Relaxed structures: Fe3CoF8

One point defect at a time was put into Fe3CoF8: F vacancy (site 2 of 3); H interstitial. The perfect cell has 24 atoms. Its lattice was held, and the atoms relaxed.

Fe3CoF8 (Cmmm), spin-polarized, relaxed in PBEsol (VASP):
{"group": "Cmmm", "cell": {"a": 6.579, "b": 6.635, "c": 6.439}, "sites": [["Co", "2d", 0, 0, 0.5], ["F", "4i", 0, 0.2987, 0], ["F", "4j", 0, 0.3009, 0.5], ["F", "8o", 0.2005, 0, 0.2499], ["Fe", "2a", 0, 0, 0], ["Fe", "4l", 0, 0.5, 0.2526]]}

A neutral H interstitial in Fe3CoF8 (Cmmm), 24-atom cell, spin-polarized, relaxed in PBEsol (VASP):
{"group": "C2/m", "cell": {"a": 9.344, "b": 12.878, "c": 6.579, "beta": 134.76}, "sites": [["Co", "4i", 0.2291, 0, 0.4855], ["F", "4i", 0.0355, 0.5, 0.7075], ["F", "4i", 0.0681, 0, 0.7928], ["F", "8j", 0.0462, 0.2515, 0.7741], ["F", "8j", 0.2224, 0.1253, 0.2741], ["F", "8j", 0.224, 0.3767, 0.2723], ["Fe", "4f", 0.25, 0.25, 0.5], ["Fe", "8j", 0.2472, 0.128, 0.998], ["H", "2d", 0, 0.5, 0.5]]}
